Computed properties of CuAlSeTe (R3m)

CuAlSeTe was derived from CuGaSeTe (R3m) by replacing Ga by Al.

The geometry is from r2SCAN (VASP, 500 eV cutoff) under symmetry constraints. Values from PBEsol (GPAW) and the machine-learned potential PET-OMat-S follow a separate relaxation.

Computing times, on virtual CPUs of a shared AMD EPYC server
Method | k-points | One run
r2SCAN (VASP) | 10×10×10 | not given
r2SCAN (GPAW) | 10×10×10 | 5.9 min on 6 CPUs
PBEsol (GPAW) | 10×10×10 | 2.3 min on 4 CPUs
MN12-L (VASP) | 10×10×10 | not given
r2SCAN+rVV10 (VASP) | 10×10×10 | not given
HSE06 (VASP) | 6×6×6 | not given
PET-OMat-S | n/a | under 1 s on 1 CPU
One run is the wall time to compute the 4-atom cell from scratch, at fixed geometry with those k-points, plus any analysis of its bands, orbitals and charges, which differs between methods.

The Fermi velocity is from interpolated bands, which at times puts it 10 to 20% too low. The density of states is a broadened average over interpolated bands, and can be 20% or more from the value at the Fermi level itself.

Trigonal, R3m (No. 160, hexagonal axes), with a = 4.145 Å, c = 19.954 Å
Cu 3a (0, 0, 0.0009)
Al 3a (0, 0, 0.4966)
Se 3a (0, 0, 0.8762)
Te 3a (0, 0, 0.3695)

Property | r2SCAN | PBEsol | PET-OMat-S
Formation energy (eV/atom) | −0.451 | −0.333 | −0.368
Volume per atom (Å³) | 24.74 | 24.40 | 25.39
Bulk modulus (GPa) | n/a | n/a | 52
Density of states at E_F (states/eV per atom) | 0.18 | 0.23 | n/a
Mean Fermi velocity (10⁵ m/s) | 3.3 | 3.5 | n/a

It has no band gap in r2SCAN, and the states at the Fermi level are mainly Cu d and Te p.

At 0 K, PET-OMat-S finds no imaginary vibration in a supercell of 16 atoms.